Relaxed structures from a DFT study of interstitial Ni in MgO (Fm-3m)

They can include metastable forms and reference structures, such as a clean host or a free molecule. Learned potentials proposed many of the starting structures, and made any amorphous part.

A periodic cell (Mg39NiO39, charge +2, atomic moments summing to 1.9 μB), relaxed in r2SCAN:
79
Lattice="-6.306 4.204 6.306 -6.306 -6.306 4.204 6.306 4.204 6.306" pbc="T T T"
Mg -1.95 -0.138 1.968
O -2.096 -2.127 2.102
O 0.036 -0.017 2.092
Ni -3.284 1.245 3.352
Mg -4.208 -4.232 4.2
O -4.217 -2.192 4.211
Mg -2.093 -2.143 4.196
O -2.064 -0.001 4.161
Mg 0.059 -0.011 4.193
O 0.132 2.115 4.214
Mg 2.149 2.09 4.207
O -4.394 2.219 4.301
Mg -4.463 -0.329 4.401
Mg -1.704 2.342 4.442
Mg -6.252 -4.227 6.29
O -4.19 -4.223 6.301
Mg -4.19 -2.172 6.348
O -6.303 -2.12 6.302
O -2.116 -2.088 6.28
Mg -6.361 0.004 6.333
O -4.213 -0.01 6.305
Mg -2.098 0.005 6.321
O -0.001 0.019 6.286
O -6.332 2.093 6.312
Mg -4.229 2.119 6.348
O -2.08 2.11 6.322
O 2.13 2.109 6.332
O 0.017 4.198 6.306
Mg 0.091 2.097 6.38
O -8.384 -2.086 8.408
O -4.175 -2.098 8.4
Mg -2.099 -2.092 8.396
Mg -6.217 -2.042 8.392
Mg -8.419 -0.005 8.395
O -6.305 0 8.391
Mg -4.187 0.006 8.38
O -2.098 0.008 8.393
Mg -0.007 -0.004 8.401
Mg -6.282 2.08 8.399
O -4.195 2.101 8.388
Mg -2.096 2.098 8.406
O 0.021 2.108 8.428
Mg 2.119 2.053 8.414
Mg -4.191 4.205 8.398
O -2.103 4.194 8.409
Mg -0.039 4.201 8.411
O 2.135 4.227 8.441
Mg -6.369 -0.008 10.439
O -4.218 0 10.423
Mg -4.196 2.148 10.441
O -10.501 -2.101 10.501
Mg -4.186 -2.113 10.471
O -2.098 -2.112 10.49
O -8.416 -0.009 10.494
Mg -2.1 -0.023 10.467
O -0.013 -0.029 10.508
Mg -0.07 2.018 10.509
O -6.302 2.096 10.502
O -2.121 2.067 10.514
O -4.187 4.199 10.504
Mg -2.118 4.186 10.505
O -0.054 4.176 10.516
O -2.109 6.303 10.501
Mg -0.089 6.323 10.515
Mg -8.418 -2.065 10.552
Mg -4.465 0.207 12.289
Mg -8.424 -0.005 12.601
O -6.361 0.003 12.583
O -2.07 -0.047 12.615
O -4.216 2.113 12.591
Mg -2.102 2.112 12.605
Mg -6.36 2.152 12.606
Mg -4.199 4.202 12.601
O -2.115 4.191 12.608
Mg -2.107 6.28 12.594
O -6.329 2.119 14.691
Mg -4.227 2.155 14.712
O -4.21 4.194 14.702
Mg -6.282 2.089 16.78

A periodic cell (Mg39NiO39, charge +4), relaxed in r2SCAN:
79
Lattice="-6.306 4.204 6.306 -6.306 -6.306 4.204 6.306 4.204 6.306" pbc="T T T"
Mg -1.772 -0.244 1.878
O -2.09 -2.128 2.116
O 0.116 -0.043 2.083
Ni -3.151 1.129 3.159
O -1.993 0.118 4.117
Mg -4.197 -4.234 4.202
Mg -2.096 -2.177 4.204
O -4.199 -2.136 4.204
Mg 0.119 0.003 4.2
O 0.138 2.116 4.23
Mg 2.154 2.097 4.213
Mg -4.521 -0.252 4.429
Mg -1.716 2.328 4.483
Mg -6.175 -4.236 6.306
O -4.17 -4.223 6.293
Mg -4.183 -2.153 6.346
O -6.305 -2.137 6.312
O -2.118 -2.057 6.268
O -4.207 -0.006 6.319
O -0.008 0.021 6.292
O -6.297 2.084 6.297
O -2.085 2.095 6.343
O -4.176 4.151 6.255
O 0.018 4.198 6.327
O 4.219 4.19 6.292
O -8.249 -4.341 6.367
Mg -6.372 -0.007 6.357
Mg -2.1 0.012 6.377
Mg -4.2 2.084 6.38
Mg 0.093 2.103 6.392
O 2.134 2.13 6.367
Mg -2.111 4.23 6.358
O -8.397 -2.113 8.401
Mg -6.218 -2.059 8.397
O -4.174 -2.098 8.401
Mg -2.1 -2.106 8.397
Mg -8.415 -0.016 8.407
O -6.303 -0.014 8.407
Mg -4.182 -0.01 8.406
O -2.078 -0.011 8.409
Mg 0.008 -0.015 8.411
Mg -6.226 2.038 8.419
Mg 2.113 2.021 8.434
O -4.176 2.074 8.418
Mg -2.095 2.085 8.428
O 0.028 2.107 8.443
Mg -4.159 4.181 8.405
O -2.119 4.18 8.419
Mg -0.106 4.196 8.431
O 2.005 4.329 8.509
Mg -12.535 -2.128 10.445
Mg -4.191 -2.105 10.445
Mg -6.386 -0.018 10.447
Mg -2.092 -0.033 10.441
O 1.948 6.171 10.448
O -8.428 -0.022 10.492
O -4.21 -0.016 10.482
O 0 -0.044 10.52
O -2.115 2.035 10.55
Mg -0.063 2.018 10.524
O -6.309 2.109 10.512
Mg -4.182 2.132 10.467
O -4.173 4.195 10.527
Mg -2.134 4.181 10.52
O -0.104 4.162 10.539
O -2.123 6.307 10.509
Mg -0.121 6.284 10.505
Mg -4.57 0.229 12.343
Mg -8.446 -0.006 12.608
O -6.429 0.012 12.588
O -4.204 2.097 12.617
Mg -2.093 2.148 12.614
Mg -6.381 2.166 12.604
Mg -4.197 4.201 12.613
O -2.121 4.195 12.632
Mg -2.109 6.256 12.577
O -6.289 2.069 14.685
Mg -4.202 2.152 14.698
O -4.212 4.188 14.712

A periodic cell (Mg39NiO39, charge +4, atomic moments summing to 3.7 μB), relaxed in r2SCAN:
79
Lattice="-6.306 4.204 6.306 -6.306 -6.306 4.204 6.306 4.204 6.306" pbc="T T T"
Mg -1.826 -0.277 1.848
O -2.082 -2.162 2.104
O 0.063 -0.026 2.095
Ni -3.141 1.076 3.164
Mg -4.2 -4.234 4.207
O -4.212 -2.171 4.224
Mg -2.1 -2.17 4.211
O -2.101 0.005 4.188
Mg 0.073 -0.006 4.207
O -4.213 2.088 4.191
O 0.076 2.103 4.219
Mg 2.131 2.09 4.22
Mg -4.474 -0.285 4.456
Mg -1.793 2.361 4.489
Mg -6.233 -4.226 6.311
O -4.188 -4.231 6.31
O -6.31 -2.13 6.311
O -2.115 -2.088 6.293
O -4.209 -0.016 6.343
O -0.006 0.017 6.295
O -6.292 2.089 6.293
O 2.13 2.107 6.344
O -4.181 4.176 6.278
O 0.015 4.191 6.324
O 4.221 4.178 6.267
Mg -4.188 -2.166 6.361
Mg -6.355 -0.006 6.353
Mg -2.099 0.001 6.366
Mg -4.194 2.091 6.357
O -2.08 2.103 6.359
Mg 0.078 2.095 6.384
Mg -2.103 4.243 6.364
O -8.387 -2.072 8.41
Mg -6.232 -2.059 8.407
O -4.181 -2.116 8.412
Mg -2.088 -2.114 8.4
Mg -8.412 -0.014 8.408
O -6.304 -0.013 8.407
Mg -4.188 -0.011 8.408
O -2.083 -0.012 8.412
Mg 0.005 -0.014 8.409
Mg -6.239 2.038 8.413
Mg 2.118 2.031 8.429
O -4.184 2.091 8.406
Mg -2.088 2.091 8.421
O 0.032 2.103 8.441
Mg -4.178 4.19 8.401
O -2.108 4.192 8.419
Mg -0.061 4.192 8.42
O 2.119 4.207 8.445
Mg -4.194 -2.113 10.464
O -8.419 -0.015 10.512
Mg -6.363 -0.019 10.459
O -4.214 -0.007 10.466
Mg -2.103 -0.027 10.454
O -0.006 -0.041 10.527
Mg -0.058 2.021 10.518
O -6.313 2.104 10.509
Mg -4.192 2.144 10.457
O -2.114 2.064 10.525
O -4.187 4.205 10.511
Mg -2.116 4.186 10.505
O -0.054 4.18 10.525
O -2.108 6.294 10.504
Mg -0.064 6.296 10.502
Mg -4.494 0.257 12.34
Mg -8.422 -0.005 12.618
O -6.368 -0.001 12.598
O -2.087 -0.023 12.617
O -4.213 2.138 12.596
Mg -2.103 2.145 12.609
Mg -6.368 2.161 12.608
Mg -4.202 4.206 12.612
O -2.11 4.193 12.611
Mg -2.102 6.245 12.564
O -6.28 2.078 14.69
Mg -4.193 2.15 14.699
O -4.207 4.192 14.716
Mg -6.242 2.082 16.753

A periodic cell (Mg39NiO39), relaxed in r2SCAN:
79
Lattice="-6.306 4.204 6.306 -6.306 -6.306 4.204 6.306 4.204 6.306" pbc="T T T"
O -2.103 -2.128 2.078
Mg -2.071 -0.029 2.079
O 0.035 -0.007 2.067
Ni -3.15 1.054 3.989
Mg -4.22 -4.233 4.188
O -4.243 -2.221 4.205
Mg -2.071 -2.163 4.189
O -1.871 -0.219 4.161
Mg 0.074 -0.027 4.184
O 0.126 2.138 4.198
Mg 2.134 2.098 4.199
Mg -4.58 -0.366 4.315
Mg -1.725 2.471 4.332
Mg -2.113 0.015 6.219
Mg -4.197 2.09 6.218
Mg -6.284 -4.226 6.276
O -4.197 -4.22 6.296
Mg -4.194 -2.158 6.335
O -6.309 -2.105 6.294
O -2.116 -2.116 6.293
O -4.285 -0.075 6.338
Mg -6.366 0.015 6.335
O 0.02 0.013 6.291
O -6.332 2.097 6.291
Mg 0.061 2.098 6.349
O 2.115 2.089 6.296
O -2.018 2.184 6.341
Mg 2.108 4.194 6.304
O 4.198 4.198 6.301
O -4.179 -2.095 8.412
Mg -2.109 -2.076 8.388
O -8.37 -1.985 8.399
Mg -6.202 -2 8.392
Mg -8.411 0.025 8.399
O -6.297 0.023 8.407
Mg -4.186 0.02 8.39
O -2.114 0.016 8.373
Mg -0.023 -0.003 8.377
Mg -6.289 2.105 8.392
O -4.192 2.101 8.366
Mg -2.109 2.108 8.384
O -0.005 2.091 8.421
Mg 2.105 2.077 8.389
O 2.03 4.133 8.362
Mg -4.196 4.191 8.377
O -2.109 4.217 8.399
Mg -0.026 4.205 8.378
O -10.499 -2.089 10.488
O -6.301 -2.095 10.475
Mg -8.408 -2.044 10.542
O -8.41 0.001 10.502
Mg -6.296 0.002 10.502
O -4.198 -0.016 10.5
Mg -2.118 -0.022 10.493
O -0.017 -0.029 10.483
Mg -0.104 1.995 10.494
O -6.252 2.06 10.494
Mg -4.195 2.086 10.49
O -2.128 2.085 10.48
O -4.188 4.194 10.488
Mg -2.137 4.194 10.492
O -0.128 4.164 10.507
O -2.121 6.313 10.498
Mg -0.076 6.332 10.486
O 1.869 6.523 10.463
Mg -8.414 0.003 12.601
O -6.339 -0.007 12.583
Mg -4.235 0.023 12.59
O -2.036 0.057 12.556
Mg -6.316 2.109 12.593
O -4.204 2.126 12.582
Mg -2.119 2.115 12.584
Mg -4.2 4.201 12.596
O -2.118 4.206 12.6
Mg -2.112 6.306 12.601
O -6.359 2.144 14.692
Mg -4.235 2.163 14.686
O -4.212 4.209 14.696
Mg -6.305 2.091 16.787

A periodic cell (Mg39NiO39, charge +1, atomic moments summing to 1 μB), relaxed in r2SCAN:
79
Lattice="-6.306 4.204 6.306 -6.306 -6.306 4.204 6.306 4.204 6.306" pbc="T T T"
Mg -2.029 -0.105 1.996
O -2.103 -2.13 2.091
O 0.022 -0.02 2.084
Ni -3.055 1.409 3.531
Mg -4.22 -4.219 4.19
O -4.226 -2.16 4.202
Mg -2.094 -2.137 4.194
O -2.024 -0.095 4.165
Mg 0.036 -0.02 4.186
O 0.146 2.114 4.214
Mg 2.143 2.088 4.198
Mg -4.416 -0.224 4.266
Mg -1.635 2.478 4.572
Mg -6.274 -4.231 6.287
O -4.196 -4.219 6.294
O -6.302 -2.115 6.305
Mg -4.192 -2.141 6.31
O -2.113 -2.102 6.288
Mg -6.346 0.005 6.307
O -4.214 -0.012 6.275
Mg -2.102 -0.003 6.283
O 0.006 0.006 6.291
O -6.346 2.093 6.315
Mg -4.232 2.109 6.313
O 2.127 2.087 6.314
O -0.013 4.181 6.274
Mg 2.109 4.183 6.282
O 4.198 4.184 6.279
O -2.068 2.12 6.381
Mg 0.11 2.072 6.405
O -4.179 -2.091 8.392
Mg -2.11 -2.09 8.392
O -8.377 -2.022 8.419
Mg -6.194 -2.005 8.374
Mg -8.421 0.008 8.389
O -6.296 0.014 8.386
Mg -4.184 0.014 8.379
O -2.107 0.002 8.386
Mg -0.012 -0.016 8.399
Mg -6.292 2.09 8.396
O -4.199 2.097 8.389
Mg -2.101 2.093 8.415
O 0.009 2.088 8.429
Mg 2.112 2.069 8.408
Mg -4.205 4.195 8.402
O -2.111 4.203 8.417
Mg -0.034 4.188 8.402
O 2.056 4.176 8.383
O -10.502 -2.098 10.507
O -8.42 0.004 10.5
Mg -6.351 0 10.456
O -4.229 -0.013 10.451
Mg -2.104 -0.027 10.468
O -0.005 -0.025 10.493
Mg -0.056 2.036 10.51
O -6.296 2.082 10.499
Mg -4.207 2.109 10.471
O -2.121 2.071 10.501
O -4.196 4.184 10.502
Mg -2.123 4.179 10.505
O -0.064 4.166 10.509
O -2.121 6.3 10.499
Mg -0.102 6.313 10.507
Mg -8.433 -2.027 10.586
O 1.84 6.407 10.597
Mg -4.404 0.062 12.396
O -2.038 -0.041 12.524
Mg -8.428 0.005 12.606
O -6.367 -0.009 12.572
Mg -6.34 2.12 12.602
O -4.215 2.075 12.593
Mg -2.108 2.08 12.602
Mg -4.197 4.18 12.599
O -2.116 4.184 12.601
Mg -2.112 6.281 12.596
O -6.348 2.12 14.692
Mg -4.235 2.118 14.708
O -4.214 4.189 14.698
Mg -6.299 2.088 16.787

A periodic cell (Mg39NiO39, charge +3, atomic moments summing to 2.8 μB), relaxed in r2SCAN:
79
Lattice="-6.306 4.204 6.306 -6.306 -6.306 4.204 6.306 4.204 6.306" pbc="T T T"
Mg -1.867 -0.248 1.851
O -2.09 -2.145 2.097
O 0.04 -0.015 2.091
Ni -3.134 1.124 3.213
Mg -4.211 -4.226 4.202
O -4.218 -2.161 4.213
Mg -2.105 -2.165 4.205
O -2.1 0.004 4.188
Mg 0.072 0.001 4.202
O -4.251 2.107 4.205
O 0.079 2.113 4.213
Mg 2.13 2.096 4.206
Mg -4.482 -0.278 4.433
Mg -1.77 2.389 4.503
Mg -6.234 -4.216 6.298
O -4.196 -4.219 6.3
O -6.314 -2.118 6.302
O -2.119 -2.075 6.282
Mg -6.366 0.007 6.346
O -4.217 -0.004 6.327
O -0.015 0.026 6.29
O -6.306 2.1 6.292
O 2.121 2.121 6.339
O -4.194 4.185 6.278
O 0.01 4.199 6.314
Mg -4.193 -2.161 6.35
Mg -2.106 0.01 6.363
Mg -4.21 2.106 6.36
O -2.09 2.114 6.357
Mg 0.08 2.101 6.389
O -8.393 -2.063 8.408
O -4.185 -2.1 8.4
Mg -2.098 -2.105 8.387
Mg -6.227 -2.04 8.391
Mg -8.422 -0.003 8.401
O -6.308 -0.001 8.399
Mg -4.194 0.003 8.396
O -2.095 0 8.401
Mg -0.002 -0.005 8.405
Mg 2.113 2.034 8.424
Mg -6.254 2.055 8.409
O -4.193 2.1 8.402
Mg -2.098 2.104 8.422
O 0.025 2.116 8.436
Mg -4.188 4.204 8.4
O -2.114 4.2 8.417
Mg -0.072 4.201 8.415
O 2.131 4.24 8.451
Mg -4.198 -2.108 10.448
Mg -6.373 -0.009 10.447
Mg -2.107 -0.018 10.438
O -2.095 -2.118 10.462
O -8.422 -0.005 10.503
O -4.221 -0.002 10.453
O -0.02 -0.031 10.518
Mg -0.069 2.025 10.512
O -6.316 2.11 10.506
O -2.121 2.068 10.523
Mg -4.197 2.152 10.451
O -4.196 4.209 10.509
Mg -2.128 4.195 10.504
O -0.063 4.188 10.518
O -2.115 6.305 10.496
Mg -0.08 6.308 10.501
Mg -8.426 -2.044 10.574
Mg -4.49 0.236 12.331
Mg -8.434 0.003 12.612
O -6.371 0.004 12.591
O -2.096 -0.02 12.6
O -4.217 2.129 12.595
Mg -6.369 2.165 12.604
Mg -2.106 2.153 12.602
Mg -4.207 4.212 12.605
O -2.118 4.199 12.609
Mg -2.113 6.253 12.556
O -6.295 2.09 14.684
Mg -4.207 2.16 14.699
O -4.216 4.197 14.708
Mg -6.256 2.094 16.75

A periodic cell (Mg80NiO80, charge +2, atomic moments summing to 1.9 μB), relaxed in r2SCAN:
161
Lattice="-4.204 8.408 8.408 -8.408 8.408 -4.204 -4.204 -8.408 8.408" pbc="T T T"
Mg -8.425 6.305 -2.091
O -6.315 6.302 -2.103
O -8.409 8.403 -2.104
O -4.202 2.105 0.004
Mg -2.103 2.1 -0.009
Mg -8.412 4.203 0.006
O -6.306 4.201 0.003
Mg -4.209 4.198 -0.01
Mg -10.502 6.296 0.005
O -8.411 6.3 -0.002
Mg -6.326 6.3 -0.013
O -10.506 8.397 -0.001
Mg -8.408 8.388 -0.003
Mg -10.502 10.456 -0.008
O -4.176 0.02 2.108
Mg -2.094 -0.002 2.099
Mg -6.212 0.081 2.1
O -10.513 2.106 2.1
Mg -8.404 2.125 2.105
O -6.289 2.118 2.108
Mg -4.183 2.119 2.101
O -2.091 2.12 2.115
Mg -10.507 4.203 2.099
O -8.407 4.201 2.102
Mg -6.315 4.204 2.098
O -4.187 4.217 2.116
O -10.507 6.297 2.106
Mg -8.414 6.297 2.098
O -6.322 6.303 2.091
Mg -10.51 8.366 2.106
O -8.409 8.396 2.101
Mg -6.316 8.403 2.098
O -10.524 10.418 2.114
Mg -8.397 10.456 2.099
Mg -10.768 12.285 2.321
O -4.181 -2.106 4.217
O -10.512 0.009 4.212
O -6.304 -0.007 4.195
Mg -4.186 -0.008 4.206
Mg -10.515 2.112 4.206
O -8.409 2.11 4.208
Mg -6.312 2.109 4.205
O -4.189 2.113 4.214
O -10.51 4.201 4.199
Mg -8.409 4.205 4.198
O -6.311 4.204 4.203
Mg -4.251 4.205 4.205
O -12.609 6.299 4.2
Mg -10.502 6.296 4.202
O -8.413 6.302 4.204
Mg -6.339 6.309 4.195
O -4.259 6.319 4.186
O -10.515 8.387 4.219
Mg -8.412 8.396 4.206
O -6.326 8.415 4.199
O -12.609 10.503 4.2
O -8.423 10.519 4.19
O -10.525 12.594 4.227
Mg -6.216 -2.111 4.279
Mg -8.419 0.06 4.261
Mg -10.511 10.432 4.272
Mg -6.308 -4.213 6.31
O -4.207 -4.207 6.3
Mg -8.414 -2.104 6.32
O -6.304 -2.108 6.311
Mg -4.187 -2.114 6.318
Mg -10.518 0.003 6.314
O -8.412 0 6.31
Mg -6.317 -0.01 6.309
O -4.214 -0.021 6.305
Mg -4.279 2.02 6.304
Mg -12.609 2.068 6.27
O -10.513 2.104 6.31
Mg -8.411 2.107 6.312
O -6.32 2.09 6.302
O -12.604 4.196 6.284
Mg -10.471 4.2 6.271
O -8.404 4.202 6.304
Mg -6.334 4.199 6.307
O -4.257 4.183 6.319
Mg -12.597 6.3 6.262
O -10.513 6.297 6.318
Mg -8.402 6.307 6.302
O -6.321 6.309 6.305
Mg -4.299 6.328 6.325
O -12.619 8.392 6.32
Mg -10.505 8.392 6.322
O -8.414 8.41 6.307
Mg -6.326 8.423 6.308
Mg -12.614 10.511 6.316
O -10.515 10.496 6.32
Mg -8.409 10.508 6.314
O -12.617 12.605 6.317
Mg -10.518 12.604 6.327
O -8.415 12.611 6.3
Mg -12.457 4.059 8.267
O -4.207 -6.307 8.401
O -6.309 -4.209 8.399
Mg -4.202 -4.21 8.389
O -8.421 -2.105 8.393
Mg -6.309 -2.105 8.378
O -10.512 -0.009 8.409
Mg -8.414 -0.002 8.399
O -6.307 0.004 8.394
Mg -4.205 -0.016 8.406
O -12.603 2.078 8.4
Mg -10.473 2.063 8.406
O -8.403 2.094 8.41
Mg -6.315 2.105 8.402
O -14.685 4.221 8.434
O -10.475 4.192 8.399
Mg -8.39 4.199 8.406
O -6.314 4.199 8.411
O -12.582 6.267 8.413
Mg -10.447 6.3 8.399
O -8.395 6.308 8.405
Mg -6.318 6.311 8.418
O -4.226 6.3 8.422
Mg -12.608 8.438 8.411
O -10.514 8.396 8.425
Mg -8.393 8.414 8.406
O -6.308 8.414 8.409
Mg -4.218 8.411 8.408
O -12.611 10.505 8.414
Mg -10.505 10.517 8.41
O -14.713 12.607 8.409
Mg -4.265 4.206 8.467
Ni -13.802 5.442 9.657
Mg -8.486 -2.105 10.434
O -6.318 -2.092 10.43
Mg -6.305 0.063 10.441
Mg -6.299 -4.211 10.458
O -8.406 -0.008 10.512
O -10.516 2.105 10.506
Mg -8.406 2.103 10.507
O -6.303 2.106 10.504
O -12.581 4.196 10.469
Mg -10.451 4.189 10.506
O -8.396 4.198 10.511
Mg -6.311 4.202 10.521
O -10.393 6.321 10.525
Mg -8.361 6.308 10.516
O -6.304 6.304 10.515
O -12.594 8.444 10.523
Mg -14.743 8.478 10.527
O -14.893 6.431 10.624
Mg -12.239 6.56 10.756
Mg -6.562 -1.882 12.3
O -6.32 0.026 12.599
Mg -8.475 0.059 12.617
Mg -10.523 2.109 12.611
O -8.417 2.112 12.606
Mg -6.309 2.121 12.609
Mg -12.613 4.2 12.639
O -10.52 4.213 12.598
Mg -8.395 4.2 12.614
O -12.598 6.317 12.64
Mg -14.743 6.321 12.675
O -8.434 0.019 14.708
O -10.524 2.109 14.705
Mg -8.424 2.114 14.713

A periodic cell (Mg80NiO80), relaxed in r2SCAN:
161
Lattice="-4.204 8.408 8.408 -8.408 8.408 -4.204 -4.204 -8.408 8.408" pbc="T T T"
Mg -8.405 6.307 -2.116
O -6.307 6.301 -2.129
O -8.404 8.401 -2.113
O -4.197 2.117 -0.009
Mg -2.098 2.107 -0.005
Mg -8.411 4.212 -0.008
O -6.308 4.212 -0.013
Mg -4.205 4.211 -0.012
Mg -10.501 6.302 0
O -8.406 6.304 -0.008
Mg -6.305 6.304 -0.013
Mg -8.404 8.395 -0.011
O -4.164 0.031 2.103
Mg -2.085 0.004 2.092
Mg -6.189 0.118 2.097
O -10.513 2.131 2.105
O -6.279 2.143 2.099
Mg -4.176 2.133 2.095
O -2.096 2.096 2.088
Mg -8.4 2.153 2.1
Mg -10.514 4.21 2.107
O -8.407 4.215 2.098
Mg -6.302 4.219 2.092
O -4.211 4.211 2.086
O -10.507 6.297 2.11
Mg -8.402 6.302 2.098
O -6.308 6.305 2.091
Mg -10.514 8.359 2.107
O -8.404 8.381 2.099
O -10.56 10.371 2.113
Mg -8.387 10.435 2.096
Mg -10.892 12.229 2.223
O -2.104 -4.2 4.209
O -4.18 -2.1 4.218
O -10.506 0.026 4.207
O -6.29 0.018 4.2
Mg -4.19 -0.006 4.207
O -2.101 -0.017 4.199
O -12.611 2.115 4.208
Mg -10.515 2.117 4.212
O -8.407 2.128 4.216
Mg -6.312 2.117 4.205
O -4.219 2.086 4.213
Mg -2.1 2.07 4.182
O -2.175 4.13 4.172
Mg -12.615 4.207 4.215
O -10.511 4.208 4.211
Mg -8.412 4.212 4.206
O -6.322 4.205 4.198
Mg -4.236 4.205 4.182
O -12.608 6.3 4.22
Mg -10.505 6.299 4.218
O -8.405 6.304 4.201
Mg -6.314 6.308 4.194
O -4.235 6.306 4.19
O -10.513 8.382 4.218
Mg -8.403 8.398 4.208
O -6.311 8.404 4.203
O -8.419 10.488 4.205
O -10.601 12.523 4.248
Mg -6.24 -2.102 4.26
Mg -8.412 0.068 4.259
Mg -10.517 10.442 4.257
Mg -6.317 -4.203 6.302
O -4.204 -4.2 6.316
Mg -8.41 -2.101 6.302
O -6.294 -2.106 6.328
Mg -4.199 -2.115 6.326
Mg -10.513 -0.005 6.298
O -8.412 0.012 6.324
Mg -6.329 -0.024 6.319
O -4.227 -0.038 6.316
Mg -4.318 1.988 6.306
Mg -12.611 2.096 6.305
O -10.512 2.106 6.311
Mg -8.424 2.107 6.323
O -6.344 2.076 6.312
O -12.606 4.205 6.32
Mg -10.503 4.208 6.312
O -8.408 4.205 6.308
Mg -6.351 4.197 6.309
O -4.341 4.154 6.316
Mg -12.599 6.313 6.32
O -10.488 6.31 6.303
Mg -8.403 6.311 6.303
O -6.326 6.311 6.302
Mg -4.276 6.33 6.299
O -12.608 8.421 6.301
Mg -10.504 8.402 6.32
O -8.405 8.412 6.306
Mg -6.314 8.429 6.301
Mg -12.62 10.509 6.307
O -10.514 10.496 6.319
Mg -8.407 10.521 6.295
O -12.636 12.609 6.316
Mg -10.52 12.61 6.297
O -6.308 -4.202 8.412
O -8.408 -2.103 8.403
Mg -6.305 -2.109 8.42
O -10.51 -0.014 8.401
Mg -8.413 -0.003 8.414
O -6.312 -0.011 8.417
Mg -4.213 -0.02 8.425
O -12.611 2.067 8.393
Mg -10.506 2.091 8.415
O -8.409 2.1 8.414
Mg -6.328 2.089 8.421
O -4.232 2.077 8.4
Mg -12.588 4.18 8.403
O -10.48 4.208 8.398
Mg -8.406 4.206 8.412
O -6.33 4.199 8.421
Mg -10.474 6.316 8.393
O -8.391 6.317 8.403
Mg -6.311 6.313 8.406
O -4.227 6.299 8.407
O -12.535 6.383 8.376
Mg -12.602 8.445 8.391
O -10.48 8.436 8.422
Mg -8.388 8.424 8.398
O -6.306 8.414 8.403
O -12.608 10.531 8.403
Mg -10.501 10.53 8.397
Mg -4.273 4.199 8.458
Ni -13.661 5.258 10.325
Mg -6.306 -4.207 10.518
Mg -8.409 -2.103 10.508
O -6.301 -2.102 10.522
Mg -10.495 -0.013 10.509
O -8.397 -0.014 10.512
Mg -6.305 0.002 10.515
O -10.468 2.055 10.51
Mg -8.403 2.085 10.515
O -6.31 2.104 10.511
O -12.392 3.98 10.483
Mg -10.44 4.183 10.508
O -8.39 4.204 10.518
Mg -6.317 4.203 10.522
Mg -8.362 6.319 10.51
O -6.302 6.309 10.51
O -10.372 6.358 10.524
O -14.936 6.531 10.483
Mg -14.735 8.484 10.506
O -12.561 8.55 10.523
Mg -12.227 6.695 10.64
Mg -12.624 4.215 12.547
Mg -14.705 6.296 12.546
Mg -6.328 -2.075 12.606
Mg -8.414 0.008 12.618
O -6.3 0.034 12.601
Mg -10.513 2.103 12.604
O -8.406 2.111 12.613
Mg -6.308 2.114 12.609
O -10.489 4.213 12.616
Mg -8.4 4.202 12.622
O -12.524 6.395 12.66
O -8.451 0.049 14.713
O -10.523 2.12 14.71
Mg -8.425 2.117 14.714
O -12.622 4.211 14.691
Mg -8.409 0.005 16.805
